Relaxed structures: Y2Pt4InAl

Films of Y2Pt4InAl with (10-10) faces were cut to different thicknesses. Each has the bulk's composition, and bare surfaces. The in-plane lattice was held at the bulk's, and all atoms relaxed.

Y2Pt4InAl (P-3m1), relaxed in PBEsol:
{"group": "P-3m1", "cell": {"a": 4.418, "c": 9.005}, "sites": [["Al", "1b", 0, 0, 0.5], ["In", "1a", 0, 0, 0], ["Pt", "2d", "1/3", "2/3", 0.0954], ["Pt", "2d", "1/3", "2/3", 0.419], ["Y", "2d", "1/3", "2/3", 0.7472]]}

The (10-10) surface of Y2Pt4InAl (P-3m1), 3.8 Å film, relaxed in r2SCAN:
8
Lattice="4.4315 0 0 0 9.1473 0 0 0 15.5507" pbc="T T F"
Y 0 6.844 6.577
Pt 0 1.033 6.661
Pt 0 3.698 6.717
In 2.216 0 7.775
Al 2.216 4.574 7.775
Pt 0 5.45 8.833
Pt 0 8.114 8.889
Y 0 2.303 8.974

The (10-10) surface of Y2Pt4InAl (P-3m1), 3.8 Å film, relaxed in PBEsol:
8
Lattice="4.418 0 0 0 9.0059 0 0 0 15.5507" pbc="T T F"
Y 0 6.745 6.586
Pt 0 1.001 6.653
Pt 0 3.642 6.71
In 2.209 0 7.775
Al 2.209 4.503 7.775
Pt 0 5.364 8.841
Pt 0 8.004 8.898
Y 0 2.261 8.965

The (10-10) surface of Y2Pt4InAl (P-3m1), 7.7 Å film, relaxed in r2SCAN:
16
Lattice="4.4315 0 0 0 9.1473 0 0 0 19.3767" pbc="T T F"
Pt 0 1.211 6.561
Pt 0 3.86 6.721
Y 0 6.833 6.773
In 2.216 0.062 7.47
Al 2.216 4.448 7.788
Y 0 2.264 9.123
Pt 0 5.321 9.107
Pt 0 8.397 9.071
Pt 2.216 0.751 10.306
Pt 2.216 3.826 10.27
Y 2.216 6.884 10.253
Al 0 4.699 11.589
In 0 9.085 11.907
Y 2.216 2.314 12.604
Pt 2.216 5.287 12.656
Pt 2.216 7.936 12.816

The (10-10) surface of Y2Pt4InAl (P-3m1), 7.7 Å film, relaxed in PBEsol:
16
Lattice="4.418 0 0 0 9.0059 0 0 0 19.3767" pbc="T T F"
Pt 0 1.147 6.58
Pt 0 3.776 6.729
Y 0 6.726 6.767
In 2.209 0.063 7.521
Al 2.209 4.375 7.789
Y 0 2.23 9.122
Pt 0 5.248 9.102
Pt 0 8.254 9.066
Pt 2.209 0.752 10.31
Pt 2.209 3.758 10.275
Y 2.209 6.776 10.255
Al 0 4.631 11.588
In 0 8.943 11.856
Y 2.209 2.28 12.61
Pt 2.209 5.23 12.648
Pt 2.209 7.859 12.797

The (10-10) surface of Y2Pt4InAl (P-3m1), 11.5 Å film, relaxed in r2SCAN:
24
Lattice="4.4315 0 0 0 9.1473 0 0 0 23.2028" pbc="T T F"
Pt 0 1.213 6.557
Y 0 6.781 6.717
Pt 0 3.865 6.751
In 2.216 0.079 7.481
Al 2.216 4.486 7.863
Pt 0 8.341 8.967
Y 0 2.305 9.102
Pt 0 5.384 9.134
Pt 2.216 0.801 10.244
Y 2.216 6.89 10.308
Pt 2.216 3.858 10.357
In 0 0 11.601
Al 0 4.574 11.601
Pt 2.216 5.29 12.846
Y 2.216 2.258 12.894
Pt 2.216 8.346 12.959
Pt 0 3.764 14.069
Y 0 6.842 14.1
Pt 0 0.806 14.236
Al 2.216 4.662 15.339
In 2.216 9.069 15.721
Y 0 2.366 16.486
Pt 0 5.282 16.452
Pt 0 7.935 16.646

The (10-10) surface of Y2Pt4InAl (P-3m1), 11.5 Å film, relaxed in PBEsol:
24
Lattice="4.418 0 0 0 9.0059 0 0 0 23.2028" pbc="T T F"
Pt 0 1.165 6.583
Y 0 6.688 6.727
Pt 0 3.794 6.767
In 2.209 0.076 7.519
Al 2.209 4.414 7.87
Pt 0 8.216 8.98
Y 0 2.271 9.111
Pt 0 5.31 9.136
Pt 2.209 0.8 10.254
Y 2.209 6.788 10.311
Pt 2.209 3.789 10.364
In 0 0 11.601
Al 0 4.503 11.601
Pt 2.209 5.217 12.839
Y 2.209 2.218 12.892
Pt 2.209 8.206 12.948
Pt 0 3.696 14.066
Y 0 6.735 14.092
Pt 0 0.79 14.223
Al 2.209 4.592 15.332
In 2.209 8.93 15.684
Pt 0 5.212 16.436
Y 0 2.318 16.476
Pt 0 7.841 16.62
